Relaxed structures: Hf3TiSe8

In a sheet of Hf3TiSe8, every Se atom was replaced by S or Te. Each began in the structure of Hf3TiSe8, and the atoms and the in-plane lattice relaxed within its symmetry.

A sheet of Hf3TiS8, relaxed in r2SCAN:
12
Lattice="0 3.6006 0 -12.4501 0 0 0 0 16.0368" pbc="T T F"
S -10.357 0 6.557
S -4.233 0 6.616
S -7.166 1.8 6.624
S -1.07 1.8 6.584
Ti -6.225 0 8.018
Hf 0 0 8.018
Hf -9.283 1.8 7.989
Hf -3.168 1.8 8.047
S -8.217 0 9.421
S -5.284 1.8 9.412
S -2.093 0 9.48
S -11.38 1.8 9.453

A sheet of Hf3TiTe8, relaxed in r2SCAN:
12
Lattice="0 3.9605 0 -13.6977 0 0 0 0 16.4885" pbc="T T F"
Te -11.401 0 6.483
Te -4.634 0 6.527
Te -1.166 1.98 6.5
Te -7.913 1.98 6.555
Ti -6.849 0 8.244
Hf 0 0 8.244
Hf -10.223 1.98 8.228
Hf -3.474 1.98 8.261
Te -5.785 1.98 9.933
Te -9.064 0 9.962
Te -2.297 0 10.005
Te -12.532 1.98 9.989

A sheet of Hf3TiS8, held on the lattice of Hf3TiSe8, relaxed in r2SCAN:
12
Lattice="0 3.7318 0 -12.8998 0 0 0 0 16.2328" pbc="T T F"
S -10.729 0 6.715
S -1.105 1.866 6.741
S -4.385 0 6.773
S -7.432 1.866 6.777
Ti -6.45 0 8.116
Hf 0 0 8.116
Hf -9.619 1.866 8.086
Hf -3.281 1.866 8.146
S -8.515 0 9.46
S -2.171 0 9.518
S -11.795 1.866 9.492
S -5.468 1.866 9.456
